Relaxed structures: Ba3TiO5

Hydrostatic pressure was applied to Ba3TiO5. The atoms and the lattice relaxed at each pressure.

Ba3TiO5 (I4/mcm), relaxed in PBE (VASP):
{"group": "I4/mcm", "cell": {"a": 7.424, "c": 11.981}, "sites": [["Ba", "4a", 0, 0, 0.25], ["Ba", "8h", 0.181, 0.319, 0], ["O", "4c", 0, 0, 0], ["O", "16l", 0.1381, 0.3619, 0.3428], ["Ti", "4b", 0, 0.5, 0.25]]}

Ba3TiO5 (I4/mcm), at 4 GPa, relaxed in PBE (VASP):
{"group": "I4/mcm", "cell": {"a": 7.269, "c": 11.849}, "sites": [["Ba", "4a", 0, 0, 0.25], ["Ba", "8h", 0.1772, 0.3228, 0], ["O", "4c", 0, 0, 0], ["O", "16l", 0.1406, 0.3594, 0.343], ["Ti", "4b", 0, 0.5, 0.25]]}

Ba3TiO5 (I4/mcm), at 8 GPa, relaxed in PBE (VASP):
{"group": "I4/mcm", "cell": {"a": 7.147, "c": 11.739}, "sites": [["Ba", "4a", 0, 0, 0.25], ["Ba", "8h", 0.1744, 0.3256, 0], ["O", "4c", 0, 0, 0], ["O", "16l", 0.1428, 0.3572, 0.343], ["Ti", "4b", 0, 0.5, 0.25]]}

Ba3TiO5 (I4/mcm), at 16 GPa, relaxed in PBE (VASP):
{"group": "I4/mcm", "cell": {"a": 6.965, "c": 11.555}, "sites": [["Ba", "4a", 0, 0, 0.25], ["Ba", "8h", 0.1706, 0.3294, 0], ["O", "4c", 0, 0, 0], ["O", "16l", 0.1461, 0.3539, 0.3429], ["Ti", "4b", 0, 0.5, 0.25]]}
